Relaxed structures: TaNbN2

In TaNbN2 at 10 GPa, every Ta atom was replaced by V or Mo. Each began in the structure of TaNbN2, and the atoms and the lattice relaxed at 10 GPa within its symmetry.

TaNbN2 (P3m1), at 10 GPa, relaxed in BLYP (SIESTA):
{"group": "P3m1", "cell": {"a": 3.152, "c": 18.276}, "sites": [["N", "1b", "1/3", "2/3", 0.1177], ["N", "1b", "1/3", "2/3", 0.4534], ["N", "1b", "1/3", "2/3", 0.785], ["N", "1c", "2/3", "1/3", 0.2841], ["N", "1c", "2/3", "1/3", 0.6172], ["N", "1c", "2/3", "1/3", 0.9531], ["Nb", "1b", "1/3", "2/3", 0.3436], ["Nb", "1b", "1/3", "2/3", 0.6768], ["Nb", "1c", "2/3", "1/3", 0.8432], ["Ta", "1b", "1/3", "2/3", 0.0094], ["Ta", "1c", "2/3", "1/3", 0.1769], ["Ta", "1c", "2/3", "1/3", 0.5096]]}

VNbN2 (P3m1), at 10 GPa, relaxed in r2SCAN (VASP):
{"group": "P3m1", "cell": {"a": 3.486, "c": 12.505}, "sites": [["N", "1b", "1/3", "2/3", 0.1433], ["N", "1b", "1/3", "2/3", 0.4783], ["N", "1b", "1/3", "2/3", 0.8218], ["N", "1c", "2/3", "1/3", 0.3115], ["N", "1c", "2/3", "1/3", 0.6429], ["N", "1c", "2/3", "1/3", 0.9873], ["Nb", "1b", "1/3", "2/3", 0.3112], ["Nb", "1b", "1/3", "2/3", 0.6439], ["Nb", "1c", "2/3", "1/3", 0.8209], ["V", "1b", "1/3", "2/3", 0.9875], ["V", "1c", "2/3", "1/3", 0.1432], ["V", "1c", "2/3", "1/3", 0.4782]]}

VNbN2 (P3m1), at 10 GPa, relaxed in PBEsol (GPAW):
{"group": "P3m1", "cell": {"a": 3.465, "c": 12.412}, "sites": [["N", "1b", "1/3", "2/3", 0.1434], ["N", "1b", "1/3", "2/3", 0.4785], ["N", "1b", "1/3", "2/3", 0.821], ["N", "1c", "2/3", "1/3", 0.3118], ["N", "1c", "2/3", "1/3", 0.6432], ["N", "1c", "2/3", "1/3", 0.9871], ["Nb", "1b", "1/3", "2/3", 0.3112], ["Nb", "1b", "1/3", "2/3", 0.6442], ["Nb", "1c", "2/3", "1/3", 0.8206], ["V", "1b", "1/3", "2/3", 0.9869], ["V", "1c", "2/3", "1/3", 0.1437], ["V", "1c", "2/3", "1/3", 0.4784]]}

VNbN2 (P3m1), at 10 GPa, relaxed in BLYP (SIESTA):
{"group": "P3m1", "cell": {"a": 3.543, "c": 12.709}, "sites": [["N", "1b", "1/3", "2/3", 0.1435], ["N", "1b", "1/3", "2/3", 0.4782], ["N", "1b", "1/3", "2/3", 0.8215], ["N", "1c", "2/3", "1/3", 0.3115], ["N", "1c", "2/3", "1/3", 0.6431], ["N", "1c", "2/3", "1/3", 0.9873], ["Nb", "1b", "1/3", "2/3", 0.3111], ["Nb", "1b", "1/3", "2/3", 0.6438], ["Nb", "1c", "2/3", "1/3", 0.8211], ["V", "1b", "1/3", "2/3", 0.9881], ["V", "1c", "2/3", "1/3", 0.1429], ["V", "1c", "2/3", "1/3", 0.4781]]}

MoNbN2 (P3m1), at 10 GPa, relaxed in r2SCAN (VASP) (doubtful: two programs disagree under PBEsol):
{"group": "P3m1", "cell": {"a": 3.046, "c": 18.012}, "sites": [["Mo", "1b", "1/3", "2/3", 0.0123], ["Mo", "1c", "2/3", "1/3", 0.1756], ["Mo", "1c", "2/3", "1/3", 0.5095], ["N", "1b", "1/3", "2/3", 0.1203], ["N", "1b", "1/3", "2/3", 0.452], ["N", "1b", "1/3", "2/3", 0.7837], ["N", "1c", "2/3", "1/3", 0.2822], ["N", "1c", "2/3", "1/3", 0.6167], ["N", "1c", "2/3", "1/3", 0.9536], ["Nb", "1b", "1/3", "2/3", 0.3435], ["Nb", "1b", "1/3", "2/3", 0.6752], ["Nb", "1c", "2/3", "1/3", 0.8455]]}

MoNbN2 (P3m1), at 10 GPa, relaxed in PBEsol (GPAW) (doubtful: two programs disagree under PBEsol):
{"group": "P3m1", "cell": {"a": 3.017, "c": 17.908}, "sites": [["Mo", "1b", "1/3", "2/3", 0.012], ["Mo", "1c", "2/3", "1/3", 0.1758], ["Mo", "1c", "2/3", "1/3", 0.5094], ["N", "1b", "1/3", "2/3", 0.1199], ["N", "1b", "1/3", "2/3", 0.4523], ["N", "1b", "1/3", "2/3", 0.7838], ["N", "1c", "2/3", "1/3", 0.2825], ["N", "1c", "2/3", "1/3", 0.6165], ["N", "1c", "2/3", "1/3", 0.9538], ["Nb", "1b", "1/3", "2/3", 0.3434], ["Nb", "1b", "1/3", "2/3", 0.6754], ["Nb", "1c", "2/3", "1/3", 0.8453]]}

MoNbN2 (P3m1), at 10 GPa, relaxed in BLYP (SIESTA):
{"group": "P3m1", "cell": {"a": 3.104, "c": 18.203}, "sites": [["Mo", "1b", "1/3", "2/3", 0.0117], ["Mo", "1c", "2/3", "1/3", 0.1754], ["Mo", "1c", "2/3", "1/3", 0.5091], ["N", "1b", "1/3", "2/3", 0.1204], ["N", "1b", "1/3", "2/3", 0.4523], ["N", "1b", "1/3", "2/3", 0.784], ["N", "1c", "2/3", "1/3", 0.2828], ["N", "1c", "2/3", "1/3", 0.6171], ["N", "1c", "2/3", "1/3", 0.954], ["Nb", "1b", "1/3", "2/3", 0.3431], ["Nb", "1b", "1/3", "2/3", 0.675], ["Nb", "1c", "2/3", "1/3", 0.8451]]}
